Relaxed structures: YSc3Al3N7

The amount of Si in YSc3Al3N7 was varied, by putting it in place of one N atom (site 6 of 7) in cells of 42 and 14 atoms. In each cell the atoms and the lattice relaxed.

Si substituting for N (site 6 of 7) in YSc3Al3N7 (R3m), 4.76% Si, relaxed in PBEsol (Quantum ESPRESSO):
42
Lattice="4.6971 -2.69 -0.0258 4.7103 2.7128 -0.1439 -1.8859 0.5105 17.8706" pbc="T T T"
N 4.816 -0.717 0.895
N 3.266 1.963 0.872
N 1.716 -0.747 0.957
Y 1.731 1.11 2.33
Y 4.86 1.098 2.253
Y 3.286 -1.606 2.426
N 3.158 0.216 3.901
N 6.408 0.182 3.917
Si 0.152 0.189 4.73
Al 4.782 -0.102 4.823
Al 2.345 -1.115 5.157
Al 2.794 1.598 5.261
N 1.382 0.378 6.117
N 7.424 0.436 6.48
N 4.261 0.463 6.493
Sc 4.338 2.265 7.643
Sc 5.891 -0.376 7.705
Sc 2.81 -0.452 7.795
N 5.928 1.404 8.935
N 4.373 -1.307 9.02
N 2.8 1.4 8.985
Sc 1.255 0.52 10.335
Sc 4.39 0.531 10.309
Sc 7.526 0.529 10.252
N 4.42 2.359 11.535
N 2.847 -0.348 11.624
N 5.982 -0.339 11.568
Al 4.426 -1.228 12.745
Al 2.858 1.468 12.716
Al 5.999 1.482 12.659
N 4.447 0.597 13.847
N 7.584 0.604 13.79
N 1.31 0.588 13.902
Al 6.022 -0.286 15.011
Al -0.256 -0.302 15.122
Al 2.887 -0.294 15.067
N 2.905 1.529 16.125
N 1.333 -1.181 16.217
N 4.464 -1.172 16.163
Sc 4.49 0.656 17.424
Sc 2.914 -2.052 17.516
Sc 1.353 0.637 17.481

Si substituting for N (site 6 of 7) in YSc3Al3N7 (R3m), 14.3% Si, relaxed in PBEsol (Quantum ESPRESSO):
14
Lattice="-3.0711 0 0 1.5356 -2.6597 0 1.5356 0.8866 19.3685" pbc="T T T"
N -1.536 -0.887 0.575
Y 0 -1.773 2.007
Si 0 0 4.428
Al -1.536 -0.887 6.47
N 0 -1.773 7.427
Sc 0 0 8.894
N 1.536 -0.887 10.114
Sc 0 -1.773 11.477
N 0 0 12.749
Al 1.536 -0.887 13.906
N 0 -1.773 15.025
Al 0 0 16.229
N 1.536 -0.887 17.31
Sc 0 -1.773 18.653
